Relaxed structures: In2Ga4N5As

One point defect at a time was put into In2Ga4N5As: N vacancy (next to 4 Ga); N vacancy (next to 3 Ga and 1 In); In vacancy (4-fold site). The perfect cell has 36 atoms. Its lattice was held, and the atoms relaxed.

In2Ga4N5As (P3), relaxed in r2SCAN:
{"group": "P3", "cell": {"a": 5.958, "c": 5.53}, "sites": [["As", "1a", 0, 0, 0.388], ["Ga", "1b", "1/3", "2/3", 0.0058], ["Ga", "3d", 0.0067, 0.614, 0.5142], ["In", "1a", 0, 0, 0.9227], ["In", "1c", "2/3", "1/3", 0.0129], ["N", "1b", "1/3", "2/3", 0.3709], ["N", "1c", "2/3", "1/3", 0.4078], ["N", "3d", 0.0222, 0.6459, 0.8664]]}

In2Ga4N5As (P3), relaxed in PBEsol:
{"group": "P3", "cell": {"a": 5.947, "c": 5.527}, "sites": [["As", "1a", 0, 0, 0.6124], ["Ga", "1b", "1/3", "2/3", 0.9933], ["Ga", "3d", 0.0067, 0.3933, 0.4858], ["In", "1a", 0, 0, 0.0776], ["In", "1c", "2/3", "1/3", 0.9868], ["N", "1b", "1/3", "2/3", 0.6295], ["N", "1c", "2/3", "1/3", 0.5931], ["N", "3d", 0.0219, 0.3759, 0.1334]]}

In2Ga4N5As (P3), relaxed in r2SCAN+rVV10:
{"group": "P3", "cell": {"a": 5.941, "c": 5.517}, "sites": [["As", "1a", 0, 0, 0.6124], ["Ga", "1b", "1/3", "2/3", 0.9937], ["Ga", "3d", 0.0068, 0.3929, 0.4858], ["In", "1a", 0, 0, 0.0778], ["In", "1c", "2/3", "1/3", 0.9868], ["N", "1b", "1/3", "2/3", 0.6293], ["N", "1c", "2/3", "1/3", 0.5921], ["N", "3d", 0.0222, 0.3764, 0.1336]]}

A neutral N vacancy (next to 4 Ga) in In2Ga4N5As (P3), 36-atom cell, spin-polarized, relaxed in r2SCAN:
{"group": "R3", "cell": {"a": 10.319, "c": 16.591}, "sites": [["As", "9b", 0.0048, 0.6698, 0.2039], ["Ga", "3a", 0, 0, 0.328], ["Ga", "3a", 0, 0, 0.6782], ["Ga", "3a", 0, 0, 0.9986], ["Ga", "9b", 0.1892, 0.0669, 0.4924], ["Ga", "9b", 0.2004, 0.0719, 0.1611], ["Ga", "9b", 0.2027, 0.0767, 0.8316], ["In", "9b", 0.001, 0.6652, 0.6924], ["In", "9b", 0.0025, 0.3351, 0.3283], ["N", "3a", 0, 0, 0.2076], ["N", "3a", 0, 0, 0.877], ["N", "9b", 0.0029, 0.3357, 0.1969], ["N", "9b", 0.2, 0.0887, 0.375], ["N", "9b", 0.2009, 0.0892, 0.0441], ["N", "9b", 0.203, 0.0929, 0.7135]]}

A neutral N vacancy (next to 4 Ga) in In2Ga4N5As (P3), 36-atom cell, spin-polarized, relaxed in PBEsol:
{"group": "R3", "cell": {"a": 10.301, "c": 16.582}, "sites": [["As", "9b", 0.0049, 0.67, 0.8707], ["Ga", "3a", 0, 0, 0.3426], ["Ga", "3a", 0, 0, 0.665], ["Ga", "3a", 0, 0, 0.9945], ["Ga", "9b", 0.1882, 0.066, 0.1594], ["Ga", "9b", 0.2001, 0.071, 0.8278], ["Ga", "9b", 0.2022, 0.0762, 0.498], ["In", "9b", 0.0011, 0.6653, 0.3593], ["In", "9b", 0.0026, 0.335, 0.995], ["N", "3a", 0, 0, 0.5439], ["N", "3a", 0, 0, 0.8744], ["N", "9b", 0.0032, 0.3362, 0.864], ["N", "9b", 0.2001, 0.0889, 0.0418], ["N", "9b", 0.2012, 0.0892, 0.7108], ["N", "9b", 0.2031, 0.0931, 0.3798]]}

A neutral N vacancy (next to 4 Ga) in In2Ga4N5As (P3), 36-atom cell, spin-polarized, relaxed in r2SCAN+rVV10:
{"group": "R3", "cell": {"a": 10.29, "c": 16.552}, "sites": [["As", "9b", 0.0048, 0.6699, 0.204], ["Ga", "3a", 0, 0, 0.328], ["Ga", "3a", 0, 0, 0.6764], ["Ga", "3a", 0, 0, 0.9984], ["Ga", "9b", 0.1885, 0.0665, 0.4927], ["Ga", "9b", 0.2003, 0.0715, 0.1611], ["Ga", "9b", 0.2024, 0.0765, 0.8314], ["In", "9b", 0.001, 0.6652, 0.6927], ["In", "9b", 0.0026, 0.3351, 0.3283], ["N", "3a", 0, 0, 0.2077], ["N", "3a", 0, 0, 0.8771], ["N", "9b", 0.0031, 0.336, 0.1969], ["N", "9b", 0.1999, 0.0886, 0.3752], ["N", "9b", 0.2009, 0.089, 0.0441], ["N", "9b", 0.2028, 0.0928, 0.7133]]}

A neutral N vacancy (next to 3 Ga and 1 In) in In2Ga4N5As (P3), 36-atom cell, spin-polarized, relaxed in r2SCAN:
{"group": "R3", "cell": {"a": 10.319, "c": 16.591}, "sites": [["As", "9b", 0.0024, 0.3337, 0.871], ["Ga", "9b", 0.0005, 0.6667, 0.9988], ["Ga", "9b", 0.1967, 0.7399, 0.4976], ["Ga", "9b", 0.2001, 0.7374, 0.8265], ["Ga", "9b", 0.2024, 0.7417, 0.162], ["In", "3a", 0, 0, 0.3288], ["In", "3a", 0, 0, 0.6637], ["In", "3a", 0, 0, 0.9825], ["In", "9b", 0.0014, 0.3344, 0.6933], ["N", "3a", 0, 0, 0.1974], ["N", "3a", 0, 0, 0.5319], ["N", "9b", 0.001, 0.6629, 0.877], ["N", "9b", 0.2009, 0.7565, 0.38], ["N", "9b", 0.2009, 0.7564, 0.045], ["N", "9b", 0.2017, 0.7544, 0.7092]]}

A neutral N vacancy (next to 3 Ga and 1 In) in In2Ga4N5As (P3), 36-atom cell, spin-polarized, relaxed in PBEsol:
{"group": "R3", "cell": {"a": 10.301, "c": 16.582}, "sites": [["As", "9b", 0, 0.3355, 0.8712], ["Ga", "9b", 0.0002, 0.6667, 0.3318], ["Ga", "9b", 0.1983, 0.7385, 0.8306], ["Ga", "9b", 0.1999, 0.7374, 0.1602], ["Ga", "9b", 0.2013, 0.7404, 0.4952], ["In", "3a", 0, 0, 0.3171], ["In", "3a", 0, 0, 0.6622], ["In", "3a", 0, 0, 0.9964], ["In", "9b", 0.0012, 0.3343, 0.0268], ["N", "3a", 0, 0, 0.5312], ["N", "3a", 0, 0, 0.8652], ["N", "9b", 0.0009, 0.6641, 0.2104], ["N", "9b", 0.2009, 0.7565, 0.3782], ["N", "9b", 0.2012, 0.7567, 0.7129], ["N", "9b", 0.2019, 0.755, 0.0427]]}

A neutral N vacancy (next to 3 Ga and 1 In) in In2Ga4N5As (P3), 36-atom cell, spin-polarized, relaxed in r2SCAN+rVV10:
{"group": "R3", "cell": {"a": 10.29, "c": 16.552}, "sites": [["As", "9b", 0.0023, 0.3337, 0.8712], ["Ga", "9b", 0.0001, 0.6671, 0.332], ["Ga", "9b", 0.1974, 0.7392, 0.4978], ["Ga", "9b", 0.2, 0.7374, 0.8265], ["Ga", "9b", 0.202, 0.7412, 0.1619], ["In", "3a", 0, 0, 0.3287], ["In", "3a", 0, 0, 0.6634], ["In", "3a", 0, 0, 0.9821], ["In", "9b", 0.0013, 0.3343, 0.6935], ["N", "3a", 0, 0, 0.1974], ["N", "3a", 0, 0, 0.5318], ["N", "9b", 0.0011, 0.6632, 0.8771], ["N", "9b", 0.2008, 0.7563, 0.045], ["N", "9b", 0.2009, 0.7564, 0.3801], ["N", "9b", 0.2018, 0.7544, 0.7091]]}

A neutral In vacancy (4-fold site) in In2Ga4N5As (P3), 36-atom cell, spin-polarized, relaxed in r2SCAN:
{"group": "R3", "cell": {"a": 10.319, "c": 16.591}, "sites": [["As", "9b", 0.0004, 0.3335, 0.8695], ["Ga", "9b", 0.0015, 0.6643, 0.6633], ["Ga", "9b", 0.1999, 0.7394, 0.829], ["Ga", "9b", 0.1999, 0.7389, 0.4963], ["Ga", "9b", 0.2014, 0.7391, 0.1629], ["In", "3a", 0, 0, 0.332], ["In", "3a", 0, 0, 0.9963], ["In", "9b", 0.0046, 0.3338, 0.6907], ["N", "3a", 0, 0, 0.1984], ["N", "3a", 0, 0, 0.5206], ["N", "3a", 0, 0, 0.8642], ["N", "9b", 0.0002, 0.6671, 0.2098], ["N", "9b", 0.1899, 0.7658, 0.3821], ["N", "9b", 0.2, 0.755, 0.7112], ["N", "9b", 0.2011, 0.7602, 0.0439]]}

A neutral In vacancy (4-fold site) in In2Ga4N5As (P3), 36-atom cell, spin-polarized, relaxed in PBEsol:
{"group": "R3", "cell": {"a": 10.301, "c": 16.582}, "sites": [["As", "9b", 0.0002, 0.3325, 0.2037], ["Ga", "9b", 0.0004, 0.6654, 0.9974], ["Ga", "9b", 0.1984, 0.7364, 0.8282], ["Ga", "9b", 0.1997, 0.7404, 0.4953], ["Ga", "9b", 0.2002, 0.7391, 0.1626], ["In", "3a", 0, 0, 0.3297], ["In", "3a", 0, 0, 0.6657], ["In", "9b", 0.0039, 0.3288, 0.0253], ["N", "3a", 0, 0, 0.1985], ["N", "3a", 0, 0, 0.5328], ["N", "3a", 0, 0, 0.8482], ["N", "9b", 0.0004, 0.6677, 0.5436], ["N", "9b", 0.1907, 0.764, 0.7154], ["N", "9b", 0.2001, 0.7551, 0.045], ["N", "9b", 0.2031, 0.7633, 0.3766]]}

A neutral In vacancy (4-fold site) in In2Ga4N5As (P3), 36-atom cell, spin-polarized, relaxed in r2SCAN+rVV10:
{"group": "R3", "cell": {"a": 10.29, "c": 16.552}, "sites": [["As", "9b", 0, 0.3338, 0.5362], ["Ga", "9b", 0.0015, 0.6646, 0.6631], ["Ga", "9b", 0.1998, 0.7393, 0.829], ["Ga", "9b", 0.1999, 0.7385, 0.4961], ["Ga", "9b", 0.2013, 0.739, 0.1632], ["In", "3a", 0, 0, 0.3318], ["In", "3a", 0, 0, 0.9961], ["In", "9b", 0.0047, 0.3336, 0.6908], ["N", "3a", 0, 0, 0.1985], ["N", "3a", 0, 0, 0.5215], ["N", "3a", 0, 0, 0.8642], ["N", "9b", 0, 0.667, 0.2098], ["N", "9b", 0.1907, 0.765, 0.3817], ["N", "9b", 0.1999, 0.7548, 0.7112], ["N", "9b", 0.201, 0.76, 0.0441]]}
